Crystal record: Sc3NO3 (P21/m)

The starting structure is a calculated one from the Alexandria database (agm005958681).

Our DFT code relaxed the cell in HSE06, with our DFT code's soft PAW datasets, plane waves to 420 eV, Gaussian smearing of 0.02 eV. A copy was also relaxed with r2SCAN (our DFT code) and the machine-learned potential MACE-MPA-0.

Computing times, on virtual CPUs of a shared AMD EPYC server
Method | k-points | One run
HSE06 (our DFT code) | 4×8×3 | 1.8 min on 2 CPUs
HSE06 (VASP) | 3×5×2 | not given
r2SCAN (our DFT code) | 4×8×3 | 64 s on 1 CPU
r2SCAN+D3(BJ)-ATM (our DFT code) | 4×8×3 | 28 s on 1 CPU
HSE12 (VASP) | 3×5×2 | not given
MACE-MPA-0 | n/a | under 1 s on 1 CPU
One run is the wall time to compute the 14-atom cell from scratch, at fixed geometry with those k-points, plus any analysis of its bands, orbitals and charges, which differs between methods. Semilocal runs correct the energies, forces and stresses of HSE06 (VASP) for a coarse k-mesh, and a single run's time leaves them out.

The crystal is monoclinic (P21/m). Its primitive cell in extended XYZ format, in Å:
14
Lattice="5.9467 0 -0.0011 0 3.1376 0 -1.5244 0 8.5768" pbc="T T T"
N -0.015 2.353 5.398
N 4.437 0.784 3.177
O -0.1 2.353 1.043
O 4.523 0.784 7.532
O 3.084 2.353 1.023
O 1.338 0.784 7.553
O 2.941 2.353 5.273
O 1.481 0.784 3.302
Sc -0.034 2.353 3.08
Sc 4.457 0.784 5.495
Sc -0.052 2.353 8.087
Sc 4.475 0.784 0.489
Sc 2.972 2.353 3.012
Sc 1.45 0.784 5.564

Band gap (eV): HSE06 gives 2.45, r2SCAN gives 1.59
Formation energy (eV/atom): HSE06 gives −3.188, r2SCAN gives −3.306, MACE-MPA-0 gives −3.121
Volume per atom (Å³): HSE06 gives 11.43, r2SCAN gives 11.48, MACE-MPA-0 gives 11.72
Bulk modulus (GPa): MACE-MPA-0 gives 160
Harmonic-mean electron mass (m_e): r2SCAN gives 0.470
Harmonic-mean hole mass (m_e): r2SCAN gives 1.20

In HSE06 the gap is nearly direct; the conduction edge is mainly Sc d.

At 0 K, PBEsol in our DFT code finds no imaginary vibration at the zone centre.